Crystal record: CAuClS (Cmcm)

This crystal was modelled from CAuClO (Cmcm) by replacing O by S.

How was it computed?
Structure relaxed by HSE06+D3 in the program VASP. Also run on that structure: the hybrid HISS+SOC (our DFT code). Relaxed separately: r2SCAN+D3(BJ) (our DFT code).

Computing times, on virtual CPUs of a shared AMD EPYC server
Method | k-points | One run
HSE06+D3 (VASP) | 4×3×4 | not given
r2SCAN+D3(BJ) (our DFT code) | 5×4×5 | 35 s on 1 CPU
r2SCAN+D4 (our DFT code) | 5×4×5 | 22 s on 1 CPU
TASK (VASP) | 5×4×5 | not given
HISS+SOC (our DFT code) | 4×3×4 | 2.7 min on 6 CPUs
HSE06+BSE (VASP) | 6×5×6 | not given
One run is the wall time to compute the 8-atom cell from scratch, at fixed geometry with those k-points, plus any analysis of its bands, orbitals and charges, which differs between methods. Semilocal runs correct the energies, forces and stresses of HSE06+D3 (VASP) and HISS+SOC (our DFT code) for a coarse k-mesh, and a single run's time leaves them out. The time of a method with +BSE in its name includes its semilocal bands and screening, but not the run whose gap it borrows.

The cell's proportions changed by 24% as it relaxed. A machine-learned potential finds that this structure, once disturbed, distorts and gains at least 9 meV per atom. The formation energy's elemental references include diamond-cubic C and the S8 molecule. HSE06+D3 (VASP): In tests on layered crystals, this functional mostly had a layer's own lattice within 1%, but put the layers 2 to 3% too far apart. HISS is a doubly range-separated hybrid on PBE, with exact exchange only at middle range. The HSE06+D3 k-mesh is coarse, which can put its gap about 0.05 eV off.

Where are the atoms?
{"space_group": "Cmcm (No. 63)", "abc_angstrom": [4.072, 16.829, 6.456], "angles": [90, 90, 90], "sites": [["C", "4c", 0, 0.1406, 0.25], ["S", "4c", 0, 0.0513, 0.25], ["Cl", "4c", 0, 0.3864, 0.25], ["Au", "4c", 0, 0.2525, 0.25]]}

What does the calculation predict?
Property | Method and value
Band gap (eV) | HSE06+D3 gives 3.04, r2SCAN+D3(BJ) gives 2.07, HISS+SOC gives 3.24
Formation energy (eV/atom) | r2SCAN+D3(BJ) gives 0.202
Volume per atom (Å³) | HSE06+D3 gives 27.65, r2SCAN+D3(BJ) gives 24.42
Harmonic-mean electron mass (m_e) | HSE06+D3 gives 0.719, r2SCAN+D3(BJ) gives 1.186, HISS+SOC gives 0.648
Harmonic-mean hole mass (m_e) | HISS+SOC gives 1.36

In HSE06+D3 the gap is direct; the valence edge is mainly Au d and Au s. Excitons were added by the Bethe-Salpeter equation (HSE06+BSE, in VASP), on r2SCAN bands moved rigidly to the gap of HSE06+D3. In tests, such excitons' binding energies lay 10 to 90% above those of published calculations. The ions are held still. In a polar crystal their screening weakens the real binding, at times severalfold if it is well under 1 eV. HSE06's gap is often 1 to 3 eV too narrow in a wide-gap crystal, and about 1 eV in a thin film, which puts the excitons too low by as much, and an index up to 15% too high. In HSE06+BSE, the lowest direct exciton's binding energy is 1.04 eV and the lowest bright exciton's energy is 2.06 eV. The binding energy counts from the smallest direct gap, and that exciton is bright.

What is known of its stability?
At 0 K, rVV10 in our DFT code finds almost no stiffness against one strain, though r2SCAN+D4 in our DFT code finds no imaginary vibration at the zone centre. In r2SCAN+D3(BJ) it is unstable against its elements.